Relaxed structures: TiMoSi

Films of TiMoSi with (001) faces were cut to different thicknesses. Each has the bulk's composition, and bare surfaces. Indices refer to the conventional cell of the ordered crystal (Pnma). The in-plane lattice was held at the bulk's, and all atoms relaxed.

The (001) surface of TiMoSi (Pnma), 4.0 Å film, relaxed in r2SCAN:
6
Lattice="6.7288 0 0 0 3.3489 0 0 0 15.6907" pbc="T T F"
Si 5.009 0.837 6.637
Ti 3.017 2.512 6.747
Mo 0.933 0.837 7.386
Mo 5.796 2.512 8.305
Ti 3.712 0.837 8.944
Si 1.719 2.512 9.054

The (001) surface of TiMoSi (Pnma), 4.0 Å film, relaxed in PBEsol:
6
Lattice="6.7001 0 0 0 3.3164 0 0 0 15.6907" pbc="T T F"
Si 4.99 0.829 6.614
Ti 2.986 2.487 6.765
Mo 0.927 0.829 7.397
Mo 5.773 2.487 8.294
Ti 3.714 0.829 8.926
Si 1.711 2.487 9.076

The (001) surface of TiMoSi (Pnma), 8.0 Å film, relaxed in r2SCAN:
12
Lattice="6.7288 0 0 0 3.3489 0 0 0 19.7052" pbc="T T F"
Si 4.962 0.837 6.675
Ti 3.027 2.512 6.817
Mo 0.964 0.837 7.364
Mo 5.866 2.512 8.28
Si 1.697 2.512 9.032
Ti 3.67 0.837 9.21
Ti 0.306 0.837 10.495
Si 5.062 2.512 10.673
Mo 2.502 2.512 11.425
Mo 4.328 0.837 12.341
Ti 6.391 2.512 12.888
Si 1.597 0.837 13.03

The (001) surface of TiMoSi (Pnma), 8.0 Å film, relaxed in PBEsol:
12
Lattice="6.7001 0 0 0 3.3164 0 0 0 19.7052" pbc="T T F"
Si 4.935 0.829 6.673
Ti 2.999 2.487 6.833
Mo 0.961 0.829 7.375
Mo 5.852 2.487 8.285
Si 1.695 2.487 9.047
Ti 3.658 0.829 9.202
Ti 0.307 0.829 10.503
Si 5.045 2.487 10.658
Mo 2.502 2.487 11.42
Mo 4.311 0.829 12.33
Ti 6.35 2.487 12.872
Si 1.585 0.829 13.032

The (001) surface of TiMoSi (Pnma), 12.0 Å film, relaxed in r2SCAN:
18
Lattice="6.7288 0 0 0 3.3489 0 0 0 23.7197" pbc="T T F"
Si 4.933 0.837 6.675
Ti 2.995 2.512 6.784
Mo 0.905 0.837 7.35
Mo 5.819 2.512 8.297
Si 1.66 2.512 8.984
Ti 3.638 0.837 9.187
Ti 0.308 0.837 10.515
Si 5.039 2.512 10.702
Mo 2.443 2.512 11.362
Mo 4.286 0.837 12.357
Si 1.689 0.837 13.018
Ti 6.421 2.512 13.205
Ti 3.091 2.512 14.533
Si 5.068 0.837 14.735
Mo 0.91 0.837 15.423
Mo 5.824 2.512 16.37
Ti 3.733 0.837 16.935
Si 1.796 2.512 17.044

The (001) surface of TiMoSi (Pnma), 12.0 Å film, relaxed in PBEsol:
18
Lattice="6.7001 0 0 0 3.3164 0 0 0 23.7197" pbc="T T F"
Si 4.902 0.829 6.676
Ti 2.96 2.487 6.81
Mo 0.894 0.829 7.366
Mo 5.797 2.487 8.308
Si 1.649 2.487 9.006
Ti 3.619 0.829 9.193
Ti 0.303 0.829 10.532
Si 5.02 2.487 10.7
Mo 2.439 2.487 11.362
Mo 4.261 0.829 12.358
Si 1.68 0.829 13.019
Ti 6.397 2.487 13.187
Ti 3.082 2.487 14.527
Si 5.051 0.829 14.713
Mo 0.903 0.829 15.412
Mo 5.806 2.487 16.354
Ti 3.74 0.829 16.91
Si 1.798 2.487 17.043

The (001) surface of TiMoSi (Pnma), 16.1 Å film, relaxed in r2SCAN:
24
Lattice="6.7288 0 0 0 3.3489 0 0 0 27.7342" pbc="T T F"
Si 4.954 0.837 6.67
Ti 3.016 2.512 6.773
Mo 0.927 0.837 7.342
Mo 5.838 2.512 8.292
Si 1.683 2.512 8.974
Ti 3.666 0.837 9.184
Ti 0.328 0.837 10.505
Si 5.062 2.512 10.701
Mo 2.469 2.512 11.35
Mo 4.299 0.837 12.363
Si 1.696 0.837 12.98
Ti 6.434 2.512 13.197
Ti 3.069 2.512 14.537
Si 5.06 0.837 14.754
Mo 0.935 0.837 15.371
Mo 5.833 2.512 16.385
Si 1.697 2.512 17.033
Ti 3.693 0.837 17.229
Ti 0.302 0.837 18.55
Si 5.047 2.512 18.76
Mo 2.474 2.512 19.442
Mo 4.292 0.837 20.392
Ti 6.38 2.512 20.962
Si 1.59 0.837 21.064

The (001) surface of TiMoSi (Pnma), 16.1 Å film, relaxed in PBEsol:
24
Lattice="6.7001 0 0 0 3.3164 0 0 0 27.7342" pbc="T T F"
Si 4.93 0.829 6.679
Ti 2.987 2.487 6.804
Mo 0.921 0.829 7.365
Mo 5.822 2.487 8.312
Si 1.678 2.487 9.002
Ti 3.653 0.829 9.195
Ti 0.326 0.829 10.525
Si 5.044 2.487 10.708
Mo 2.467 2.487 11.356
Mo 4.279 0.829 12.372
Si 1.687 0.829 12.986
Ti 6.407 2.487 13.196
Ti 3.056 2.487 14.538
Si 5.037 0.829 14.748
Mo 0.928 0.829 15.362
Mo 5.817 2.487 16.378
Si 1.694 2.487 17.027
Ti 3.676 0.829 17.209
Ti 0.303 0.829 18.539
Si 5.029 2.487 18.732
Mo 2.472 2.487 19.422
Mo 4.271 0.829 20.369
Ti 6.337 2.487 20.93
Si 1.58 0.829 21.055
